Relaxed structures: MoSSe

One point defect at a time was put into a sheet of MoSSe: S vacancy; Se-on-S antisite; Mo-on-Se antisite. The perfect cell has 36 atoms. Its lattice was held, and the atoms relaxed.

A neutral S vacancy in a sheet of MoSSe, 36-atom cell, relaxed in PBEsol (GPAW):
35
Lattice="0 11.0932 0 -9.607 -5.5466 0 0 0 16.2505" pbc="T T F"
Se -8.006 -4.622 6.469
Se -6.392 -1.861 6.506
Se -3.202 -1.848 6.538
Se -8.006 0.924 6.538
Se -4.803 0.924 6.539
Se -1.597 0.941 6.506
Se -9.59 3.693 6.506
Se -6.421 3.693 6.506
Se -3.203 3.698 6.538
Se -0.012 3.685 6.506
Se -4.808 6.488 6.506
Se -1.601 6.471 6.539
Mo -9.57 -3.719 8.168
Mo -6.442 -3.719 8.168
Mo -8.006 -0.957 8.209
Mo -4.806 -0.929 8.232
Mo -1.573 -0.908 8.209
Mo -3.197 1.849 8.232
Mo -9.605 1.854 8.232
Mo -6.407 1.854 8.232
Mo -4.832 4.638 8.209
Mo -1.598 4.618 8.232
Mo -8.006 4.665 8.168
Mo -3.208 7.395 8.232
S -9.574 -1.914 9.727
S -6.438 -1.914 9.727
S -3.182 -1.837 9.746
S -8.006 0.901 9.746
S -1.528 0.928 9.727
S -3.223 3.709 9.746
S -9.567 3.759 9.727
S -6.444 3.759 9.727
S -4.876 6.475 9.727
S -4.803 0.924 9.761
S -1.601 6.471 9.761

A neutral Se-on-S antisite in a sheet of MoSSe, 36-atom cell, relaxed in PBEsol (GPAW):
36
Lattice="0 11.0932 0 -9.607 -5.5466 0 0 0 16.2505" pbc="T T F"
Se -6.405 -1.851 6.509
Se -3.2 -1.847 6.503
Se -8.006 0.921 6.503
Se -4.803 0.924 6.499
Se -1.599 0.925 6.509
Se -9.605 3.699 6.509
Se -6.407 3.699 6.509
Se -3.205 3.699 6.503
Se 0.001 3.695 6.509
Se -4.806 6.472 6.509
Se -1.601 6.471 6.499
Se -8.006 -4.622 6.555
Mo -6.386 -3.687 8.222
Mo -8.006 -0.922 8.207
Mo -4.802 -0.921 8.201
Mo -1.603 -0.926 8.207
Mo -6.403 1.846 8.201
Mo -3.206 1.849 8.201
Mo -0.019 1.86 8.222
Mo -8.006 4.6 8.222
Mo -4.801 4.621 8.207
Mo -1.603 4.625 8.201
Mo -3.199 7.395 8.201
Mo -0.002 7.392 8.201
S -3.204 -1.85 9.729
S -6.397 -1.832 9.735
S -8.006 0.927 9.729
S -4.803 0.924 9.728
S -1.62 0.922 9.735
S -6.394 3.683 9.735
S -3.2 3.697 9.729
S -0.007 3.715 9.735
S -4.785 6.469 9.735
S -1.601 6.471 9.728
S -0.011 9.229 9.735
Se -8.006 -4.622 9.913

A neutral Mo-on-Se antisite in a sheet of MoSSe, 36-atom cell, spin-polarized, relaxed in PBEsol (GPAW):
36
Lattice="0 11.0932 0 -9.607 -5.5466 0 0 0 16.2505" pbc="T T F"
Mo -8.006 -4.622 6.397
Se -9.535 -1.941 6.52
Se -6.477 -1.941 6.52
Se -3.211 -1.854 6.491
Se -8.006 0.934 6.491
Se -4.803 0.924 6.482
Se -1.485 0.908 6.52
Se -3.194 3.693 6.491
Se -9.563 3.806 6.52
Se -6.448 3.806 6.52
Se -4.919 6.454 6.52
Se -1.601 6.471 6.482
Mo -8.006 -0.906 8.214
Mo -4.823 -0.938 8.181
Mo -1.617 -0.934 8.214
Mo -3.181 1.839 8.181
Mo -9.605 1.872 8.181
Mo -6.407 1.872 8.181
Mo -4.788 4.613 8.214
Mo -1.582 4.608 8.181
Mo -3.224 7.386 8.181
Mo -9.552 -3.729 8.312
Mo -6.459 -3.729 8.312
Mo -8.006 4.685 8.312
S -3.236 -1.868 9.713
S -4.803 0.924 9.69
S -8.006 0.964 9.713
S -3.168 3.678 9.713
S -1.601 6.471 9.69
S -9.6 -1.811 9.755
S -6.412 -1.811 9.755
S -1.63 0.899 9.755
S -6.368 3.685 9.755
S -4.775 6.446 9.755
S -0.036 9.232 9.755
S -8.006 -4.622 9.899
